Relaxed structures: SnGe3Si3

The amount of Sb in SnGe3Si3 was varied, by putting it in place of one Sn atom (next to 1 Ge and 3 Si) in cells of 42 and 28 atoms. In each cell the atoms and the lattice relaxed.

SnGe3Si3 (R3m), relaxed in r2SCAN:
{"group": "R3m", "cell": {"a": 4.028, "c": 69.187}, "sites": [["Ge", "3a", 0, 0, 0.2506], ["Ge", "3a", 0, 0, 0.4289], ["Ge", "3a", 0, 0, 0.5307], ["Ge", "3a", 0, 0, 0.6808], ["Ge", "3a", 0, 0, 0.7165], ["Ge", "3a", 0, 0, 0.8183], ["Si", "3a", 0, 0, 0.0031], ["Si", "3a", 0, 0, 0.1066], ["Si", "3a", 0, 0, 0.1406], ["Si", "3a", 0, 0, 0.3941], ["Si", "3a", 0, 0, 0.8531], ["Si", "3a", 0, 0, 0.9693], ["Sn", "3a", 0, 0, 0.2885], ["Sn", "3a", 0, 0, 0.569]]}

SnGe3Si3 (R3m), relaxed in HSE06:
{"group": "R3m", "cell": {"a": 4.024, "c": 69.331}, "sites": [["Ge", "3a", 0, 0, 0.1815], ["Ge", "3a", 0, 0, 0.2837], ["Ge", "3a", 0, 0, 0.3194], ["Ge", "3a", 0, 0, 0.469], ["Ge", "3a", 0, 0, 0.5712], ["Ge", "3a", 0, 0, 0.7494], ["Si", "3a", 0, 0, 0.031], ["Si", "3a", 0, 0, 0.1467], ["Si", "3a", 0, 0, 0.6059], ["Si", "3a", 0, 0, 0.8594], ["Si", "3a", 0, 0, 0.8933], ["Si", "3a", 0, 0, 0.9971], ["Sn", "3a", 0, 0, 0.4308], ["Sn", "3a", 0, 0, 0.7116]]}

Sb substituting for Sn (next to 1 Ge and 3 Si) in SnGe3Si3 (R3m), 16.7% Sb, relaxed in PBEsol:
42
Lattice="0.0008 6.9799 -0.0038 6.0452 -3.4893 -0.0038 -1.9935 -1.1509 -22.9794" pbc="T T T"
Si 2.052 -1.159 -20.922
Si 4.041 2.333 -20.92
Si 0.022 2.357 -20.922
Sb 0.025 0.014 -19.912
Sn 4.053 0.013 -19.874
Sn 2.038 3.504 -19.874
Ge 4.043 0.008 -17.26
Ge 2.029 3.497 -17.26
Ge 0.006 0.003 -17.223
Sn 4.029 -2.31 -16.206
Sn 2.036 1.175 -16.211
Sn 0.014 4.644 -16.206
Ge 4.039 -2.321 -13.561
Ge 2.024 1.168 -13.566
Ge 0.01 4.659 -13.561
Si 2.019 -1.155 -12.835
Si 0.009 2.327 -12.835
Si 4.044 2.335 -12.841
Ge 2.021 -1.158 -10.43
Ge 0.007 2.329 -10.43
Ge 4.039 2.332 -10.437
Si 0.007 0.004 -9.686
Si 4.038 0.005 -9.696
Si 2.023 3.494 -9.696
Si 4.038 0.004 -7.352
Si 2.023 3.495 -7.352
Si 0.006 0.003 -7.344
Ge 4.037 -2.321 -6.602
Ge 2.023 1.168 -6.603
Ge 0.008 4.656 -6.602
Si 4.036 -2.321 -4.2
Si 2.022 1.167 -4.198
Si 0.008 4.656 -4.2
Ge 2.022 -1.16 -3.463
Ge 0.006 2.331 -3.463
Ge 4.037 2.331 -3.467
Ge 2.018 -1.164 -0.994
Ge 0.001 2.33 -0.994
Ge 4.04 2.333 -0.998
Si 0.019 0.011 -0.267
Si 4.021 0.011 -0.276
Si 2.02 3.477 -0.276

Sb substituting for Sn (next to 1 Ge and 3 Si) in SnGe3Si3 (R3m), 16.7% Sb, relaxed in r2SCAN:
42
Lattice="0.0022 6.9918 -0.0036 6.0561 -3.494 -0.0036 -1.9984 -1.1538 -23.0246" pbc="T T T"
Si 2.053 -1.159 -20.958
Si 4.051 2.339 -20.956
Si 0.023 2.358 -20.958
Sb 0.023 0.013 -19.95
Sn 4.061 0.013 -19.914
Sn 2.041 3.51 -19.914
Ge 0.005 0.003 -17.251
Ge 4.049 0.007 -17.296
Ge 2.03 3.503 -17.296
Sn 4.033 -2.314 -16.245
Sn 2.039 1.177 -16.25
Sn 0.012 4.65 -16.245
Ge 4.045 -2.325 -13.595
Ge 2.027 1.17 -13.599
Ge 0.009 4.666 -13.595
Si 2.022 -1.157 -12.864
Si 0.008 2.33 -12.864
Si 4.051 2.339 -12.869
Ge 2.024 -1.16 -10.457
Ge 0.008 2.333 -10.457
Ge 4.048 2.337 -10.462
Si 0.007 0.004 -9.706
Si 4.046 0.005 -9.715
Si 2.028 3.501 -9.715
Si 0.007 0.004 -7.36
Si 4.046 0.005 -7.367
Si 2.028 3.502 -7.367
Ge 4.044 -2.324 -6.61
Ge 2.027 1.17 -6.611
Ge 0.009 4.664 -6.61
Si 4.044 -2.324 -4.206
Si 2.027 1.17 -4.204
Si 0.009 4.664 -4.206
Ge 2.026 -1.161 -3.464
Ge 0.007 2.335 -3.464
Ge 4.046 2.336 -3.468
Ge 2.022 -1.164 -0.995
Ge 0.003 2.333 -0.995
Ge 4.048 2.337 -0.998
Si 0.018 0.01 -0.261
Si 4.03 0.011 -0.271
Si 2.025 3.484 -0.271

Sb substituting for Sn (next to 1 Ge and 3 Si) in SnGe3Si3 (R3m), 25% Sb, relaxed in PBEsol:
28
Lattice="1.9848 3.4378 0 -1.9848 3.4378 0 0 2.2919 48.1655" pbc="T T T"
Si 0 6.876 2.293
Sn 0 4.584 3.312
Ge 0 4.584 5.922
Sn 0 2.292 7.021
Ge 0 2.292 9.661
Si 0 6.876 10.436
Ge 0 6.876 12.839
Si 0 4.584 13.619
Si 0 4.584 15.964
Ge 0 2.292 16.744
Si 0 2.292 19.146
Ge 0 6.876 19.919
Ge 0 6.876 22.385
Si 0 4.584 23.15
Si 0 4.584 25.479
Sb 0 2.292 26.691
Ge 0 2.292 30.457
Sn 0 6.876 31.962
Ge 0 6.876 34.615
Si 0 4.584 35.391
Ge 0 4.584 37.798
Si 0 2.292 38.577
Si 0 2.292 40.922
Ge 0 6.876 41.7
Si 0 6.876 44.102
Ge 0 4.584 44.876
Ge 0 4.584 47.341
Si 0 2.292 48.12

Sb substituting for Sn (next to 1 Ge and 3 Si) in SnGe3Si3 (R3m), 25% Sb, relaxed in r2SCAN (doubtful: the result may have an error that comes from the set-up or the analysis):
28
Lattice="1.9874 3.4422 0 -1.9874 3.4422 0 0 2.2948 48.8565" pbc="T T T"
Si 0 6.884 0.025
Si 0 6.884 2.365
Sn 0 4.59 3.383
Ge 0 4.59 5.995
Sn 0 2.295 7.086
Ge 0 2.295 9.73
Si 0 6.884 10.505
Ge 0 6.884 12.91
Si 0 4.59 13.692
Si 0 4.59 16.04
Ge 0 2.295 16.823
Si 0 2.295 19.228
Ge 0 6.884 20.003
Ge 0 6.884 22.469
Si 0 4.59 23.24
Si 0 4.59 25.575
Sb 0 2.295 26.783
Ge 0 2.295 31.154
Sn 0 6.884 32.695
Ge 0 6.884 35.349
Si 0 4.59 36.133
Ge 0 4.59 38.541
Si 0 2.295 39.326
Si 0 2.295 41.674
Ge 0 6.884 42.457
Si 0 6.884 44.86
Ge 0 4.59 45.636
Ge 0 4.59 48.1

Sb substituting for Sn (next to 1 Ge and 3 Si) in SnGe3Si3 (R3m), 25% Sb, relaxed in HSE06 (doubtful: the result may have an error that comes from the set-up or the analysis):
28
Lattice="1.986 3.4399 0 -1.986 3.4399 0 0 2.2932 49.0495" pbc="T T T"
Si 0 6.88 0.05
Si 0 6.88 2.392
Sn 0 4.586 3.4
Ge 0 4.586 6.013
Sn 0 2.293 7.092
Ge 0 2.293 9.733
Si 0 6.88 10.516
Ge 0 6.88 12.925
Si 0 4.586 13.716
Si 0 4.586 16.066
Ge 0 2.293 16.856
Si 0 2.293 19.264
Ge 0 6.88 20.045
Ge 0 6.88 22.515
Si 0 4.586 23.291
Si 0 4.586 25.629
Sb 0 2.293 26.832
Ge 0 2.293 31.31
Sn 0 6.88 32.889
Ge 0 6.88 35.537
Si 0 4.586 36.325
Ge 0 4.586 38.738
Si 0 2.293 39.526
Si 0 2.293 41.876
Ge 0 6.88 42.661
Si 0 6.88 45.069
Ge 0 4.586 45.848
Ge 0 4.586 48.316
